Relaxed structures: Li2MgHgF6

A uniaxial stress strained Li2MgHgF6 along [0001]. Positive strain is tensile. The atoms and the rest of the lattice relaxed, so that the only stress is the imposed one.

Li2MgHgF6 (R3), +1% uniaxial strain along [0001], relaxed in r2SCAN:
{"group": "R3", "cell": {"a": 5.217, "c": 14.175}, "sites": [["F", "9b", 0.0073, 0.6692, 0.5621], ["F", "9b", 0.0765, 0.3541, 0.0534], ["Hg", "3a", 0, 0, 0.7757], ["Li", "3a", 0, 0, 0.5027], ["Li", "3a", 0, 0, 0.9885], ["Mg", "3a", 0, 0, 0.292]]}

Li2MgHgF6 (R3), +1% uniaxial strain along [0001], relaxed in PBEsol:
{"group": "R3", "cell": {"a": 5.236, "c": 14.261}, "sites": [["F", "9b", 0.0013, 0.6737, 0.105], ["F", "9b", 0.0218, 0.4058, 0.2806], ["Hg", "3a", 0, 0, 0.2222], ["Li", "3a", 0, 0, 0.0106], ["Li", "3a", 0, 0, 0.4966], ["Mg", "3a", 0, 0, 0.7081]]}

Li2MgHgF6 (R3), +2% uniaxial strain along [0001], relaxed in r2SCAN:
{"group": "R3", "cell": {"a": 5.207, "c": 14.315}, "sites": [["F", "9b", 0.0015, 0.6733, 0.1047], ["F", "9b", 0.0203, 0.4087, 0.2805], ["Hg", "3a", 0, 0, 0.2232], ["Li", "3a", 0, 0, 0.0116], ["Li", "3a", 0, 0, 0.4967], ["Mg", "3a", 0, 0, 0.7075]]}

Li2MgHgF6 (R3), +2% uniaxial strain along [0001], relaxed in PBEsol:
{"group": "R3", "cell": {"a": 5.225, "c": 14.402}, "sites": [["F", "9b", 0.0064, 0.6673, 0.5616], ["F", "9b", 0.0712, 0.3547, 0.0521], ["Hg", "3a", 0, 0, 0.7789], ["Li", "3a", 0, 0, 0.504], ["Li", "3a", 0, 0, 0.9892], ["Mg", "3a", 0, 0, 0.2924]]}

Li2MgHgF6 (R3), +3% uniaxial strain along [0001], relaxed in r2SCAN:
{"group": "R3", "cell": {"a": 5.197, "c": 14.456}, "sites": [["F", "9b", 0.0008, 0.6726, 0.1048], ["F", "9b", 0.0198, 0.4073, 0.2811], ["Hg", "3a", 0, 0, 0.2221], ["Li", "3a", 0, 0, 0.0118], ["Li", "3a", 0, 0, 0.4958], ["Mg", "3a", 0, 0, 0.707]]}

Li2MgHgF6 (R3), +3% uniaxial strain along [0001], relaxed in PBEsol:
{"group": "R3", "cell": {"a": 5.215, "c": 14.543}, "sites": [["F", "9b", 0.006, 0.6669, 0.7718], ["F", "9b", 0.0209, 0.403, 0.2819], ["Hg", "3a", 0, 0, 0.2201], ["Li", "3a", 0, 0, 0.0109], ["Li", "3a", 0, 0, 0.495], ["Mg", "3a", 0, 0, 0.7071]]}

Li2MgHgF6 (R3), +3% uniaxial strain along [0001], other dimensions held, relaxed in r2SCAN:
{"group": "R3", "cell": {"a": 5.228, "c": 14.456}, "sites": [["F", "9b", 0.0005, 0.672, 0.8949], ["F", "9b", 0.0721, 0.3543, 0.0517], ["Hg", "3a", 0, 0, 0.7784], ["Li", "3a", 0, 0, 0.505], ["Li", "3a", 0, 0, 0.9894], ["Mg", "3a", 0, 0, 0.2929]]}

Li2MgHgF6 (R3), +3% uniaxial strain along [0001], other dimensions held, relaxed in PBEsol:
{"group": "R3", "cell": {"a": 5.247, "c": 14.543}, "sites": [["F", "9b", 0.0063, 0.6682, 0.7722], ["F", "9b", 0.022, 0.401, 0.2825], ["Hg", "3a", 0, 0, 0.2196], ["Li", "3a", 0, 0, 0.0096], ["Li", "3a", 0, 0, 0.4938], ["Mg", "3a", 0, 0, 0.7072]]}
